Relaxed structures: BaTeS3

In BaTeS3, a fraction x of the Te atoms was replaced by Sn. Every composition used one cell of 20 atoms with 4 of these sites, and the atoms and the lattice relaxed.

BaTeS3 (Pnma), relaxed in PBEsol (VASP):
{"group": "Pnma", "cell": {"a": 7.149, "b": 6.848, "c": 10.98}, "sites": [["Ba", "4c", 0.2452, 0.25, 0.9131], ["S", "4c", 0.1372, 0.25, 0.4416], ["S", "8d", 0.1328, 0.5145, 0.1565], ["Te", "4c", 0.0323, 0.75, 0.7473]]}

BaSnS3 (Pnma), relaxed in PBEsol (VASP):
{"group": "Pnma", "cell": {"a": 6.497, "b": 6.886, "c": 11.207}, "sites": [["Ba", "4c", 0.2488, 0.75, 0.4121], ["S", "4c", 0.1374, 0.25, 0.4266], ["S", "8d", 0.1377, 0.0006, 0.1607], ["Sn", "4c", 0.1039, 0.75, 0.7505]]}
